Relaxed structures: LiPd2Ge

One point defect at a time was put into LiPd2Ge: Pd vacancy; Ge-on-Pd antisite. The perfect cell has 32 atoms. Its lattice was held, and the atoms relaxed.

A neutral Pd vacancy in LiPd2Ge (Fm-3m), 32-atom cell, relaxed in PBEsol (GPAW):
{"group": "F-43m", "cell": {"a": 11.998}, "sites": [["Ge", "16e", 0.1256, 0.1256, 0.1256], ["Ge", "16e", 0.1256, 0.1256, 0.6256], ["Li", "16e", 0.1099, 0.1099, 0.8901], ["Li", "16e", 0.1273, 0.1273, 0.3727], ["Pd", "4b", 0, 0, 0.5], ["Pd", "4c", 0.25, 0.25, 0.25], ["Pd", "4d", 0.25, 0.25, 0.75], ["Pd", "24f", 0, 0, 0.2569], ["Pd", "24g", 0.0047, 0.25, 0.75]]}

A neutral Ge-on-Pd antisite in LiPd2Ge (Fm-3m), 32-atom cell, relaxed in PBEsol (GPAW):
{"group": "F-43m", "cell": {"a": 11.998}, "sites": [["Ge", "4a", 0, 0, 0], ["Ge", "16e", 0.125, 0.125, 0.625], ["Ge", "16e", 0.1276, 0.1276, 0.1276], ["Li", "16e", 0.1243, 0.1243, 0.8757], ["Li", "16e", 0.1258, 0.1258, 0.3742], ["Pd", "4b", 0, 0, 0.5], ["Pd", "4c", 0.25, 0.25, 0.25], ["Pd", "4d", 0.25, 0.25, 0.75], ["Pd", "24f", 0, 0, 0.2531], ["Pd", "24g", 0.0019, 0.25, 0.75]]}
